Relaxed structures: VNi2Si3

The Si and V atoms of VNi2Si3 were arranged in different patterns on the sites that they share. All patterns used one cell of 12 atoms with 8 of these sites, and the atoms and the lattice relaxed.

VNi2Si3 (P-4m2), relaxed in r2SCAN (VASP):
{"group": "P-4m2", "cell": {"a": 3.785, "c": 5.533}, "sites": [["Ni", "2g", 0, 0.5, 0.7438], ["Si", "1b", 0.5, 0.5, 0], ["Si", "1c", 0.5, 0.5, 0.5], ["Si", "1d", 0, 0, 0.5], ["V", "1a", 0, 0, 0]]}

VNi2Si3 (I-42d), spin-polarized, relaxed in PBEsol (VASP):
{"group": "I-42d", "cell": {"a": 5.41, "c": 10.82}, "sites": [["Ni", "8d", 0.2424, 0.25, 0.125], ["Si", "4a", 0, 0, 0], ["Si", "8c", 0, 0, 0.2529], ["V", "4b", 0, 0, 0.5]]}

VNi2Si3 (Fmmm), spin-polarized, relaxed in PBEsol (VASP):
{"group": "Fmmm", "cell": {"a": 7.545, "b": 7.767, "c": 10.844}, "sites": [["Ni", "8d", 0.25, 0, 0.25], ["Ni", "8h", 0, 0.2414, 0], ["Si", "8i", 0, 0, 0.125], ["Si", "16j", 0.25, 0.25, 0.127], ["V", "8i", 0, 0, 0.3827]]}

VNi2Si3 (Ibam), relaxed in PBEsol (VASP):
{"group": "Ibam", "cell": {"a": 5.374, "b": 11.018, "c": 5.348}, "sites": [["Ni", "8j", 0.2345, 0.3713, 0.5], ["Si", "4b", 0, 0.5, 0.25], ["Si", "8g", 0, 0.243, 0.25], ["V", "4a", 0, 0, 0.25]]}
